Computed properties of InZn4Al2 (C2/m)

This crystal was modelled from MgZn4Al2 (C2/m) by replacing Mg by In.

How was it computed?
The DFT code relaxed the cell in PBEsol, with the DFT code's soft PAW datasets, plane waves to 420 eV, Gaussian smearing of 0.1 eV.

Computing times, on virtual CPUs of a shared AMD EPYC server
Method | k-points | One run
PBEsol | 8×8×9 | 60 s on 1 CPU
r2SCAN | 8×8×9 | 60 s on 1 CPU
HSE06 | 7×7×7 | 66 s on 4 CPUs
One run is the wall time to compute the 7-atom cell from scratch, at fixed geometry with those k-points, plus any analysis of its bands, orbitals and charges, which differs between methods.

PBEsol: This metal's shear constants change too much with the k-mesh or smearing to give. The resistivity is only the part that phonons cause in a perfect, ordered crystal, by the Boltzmann equation with harmonic phonons and no thermal expansion. In tests, half of 74 compounds measured 1.1 to 2 times r2SCAN's value, or 1.2 to 2.1 times PBEsol's, in part from their defects. A quarter measured more, carbides often several times as much, and a few about a third less than was computed. The mean over directions is the inverse of the mean conductivity, and is near a polycrystal's value.

Where are the atoms?
The crystal is monoclinic (C2/m). Its primitive cell in fractional coordinates:
a, b, c = 5.431, 5.431, 5.397 Å; α, β, γ = 121.13°, 121.13°, 74.57°
In 0 0 0
Al 0.5072 0.5072 0.2574
Al 0.4928 0.4928 0.7426
Zn 0.0001 0.3912 0.7016
Zn 0.9999 0.6088 0.2984
Zn 0.6088 0.9999 0.2984
Zn 0.3912 0.0001 0.7016

What is known of its stability?
At 0 K, PBEsol finds no imaginary vibration in a supercell of 56 atoms. The machine-learned potential PET-OMAD-S relaxes the crystal into a higher symmetry, or very nearly so. In PBEsol it is unstable against its elements.

What does the calculation predict?
Property | PBEsol
Formation energy (eV/atom) | 0.081
Volume per atom (Å³) | 16.66
Resistivity from phonons at 300 K (mean over directions), in μΩ cm | 11.1
Bulk modulus (GPa) | 71

It has no band gap in PBEsol. It has none in HSE06 either.